Gd2Pd2Bi (P4/mbm)

The starting structure is that of Ho2Pd2Pb (P4/mbm), with Ho replaced by Gd, and Pb replaced by Bi.

Method
VASP relaxed the atoms and the lattice in PBE+U, with PBE PAW potentials (Pd, Gd, Bi), a 520 eV cutoff, Gaussian smearing of 0.1 eV, U = 6 eV on Gd f and 3×3×7 k-points along the computed cell's own vectors. The spins are collinear and spin–orbit coupling is left out, so no moment has an orbital part. An atom's moment is the part within a sphere round it, so the atoms' moments needn't add up to the cell's. In a test, a search of spin orders like the one below ended with antiparallel spins for three in four known antiferromagnets, and with parallel ones for seven in eight ferromagnets.

Computing times, on virtual CPUs of a shared Intel Xeon server
Method | k-points | Work | Runs | Total CPU time
PBE+U (VASP) | 3×3×7 | 1 cell of 10 atoms, relaxed | 8 | 42 h
A total includes any relaxation, mostly from another method's geometry, and further runs for band edges, spin states, other properties or references, whose cells and meshes can differ.

The PBE+U formation energy is against the pure elements, each relaxed by the same method, and has no fitted corrections. In a test on known compounds, such values lay typically 0.05 eV per atom from measured enthalpies, and over 0.18 in one case of ten. It doesn't show whether the crystal is stable against other compounds.

Structure
The crystal is tetragonal (P4/mbm). Its 10-atom cell in POSCAR format:
Gd2Pd2Bi
1.0
7.8317 0 0
0 7.8317 0
0 0 3.8782
Pd Gd Bi
4 4 2
Direct
0.1247 0.3753 0
0.6247 0.1247 0
0.8753 0.6247 0
0.3753 0.8753 0
0.172 0.672 0.5
0.328 0.172 0.5
0.672 0.828 0.5
0.828 0.328 0.5
0 0 0
0.5 0.5 0

Spin moments in μB, in the same order of atoms:
PBE+U: 0.02 0.02 0.02 0.02 6.96 6.96 6.96 6.96 −0.01 −0.01

Results
Property | Method and value
Net spin moment of the 10-atom cell | PBE+U gives 29.46 μB
Formation energy | PBE+U gives −0.838 eV/atom
Volume | PBE+U gives 23.79 Å³ per atom

In PBE+U the state given has parallel spins, and no gap or one of under 0.1 eV. Its spins started with sizes of 7 μB on Gd. The crystal was first relaxed from a start with parallel spins, and two other patterns of signs were then tried at that geometry. The first state is the one given. The nearest other had antiparallel spins that cancel, and lay 6 meV per atom of Gd above it. So small a difference leaves the true order open. The relaxation kept the symmetry of the atoms and their starting spins. Any distortions of under 0.02 Å were then averaged out.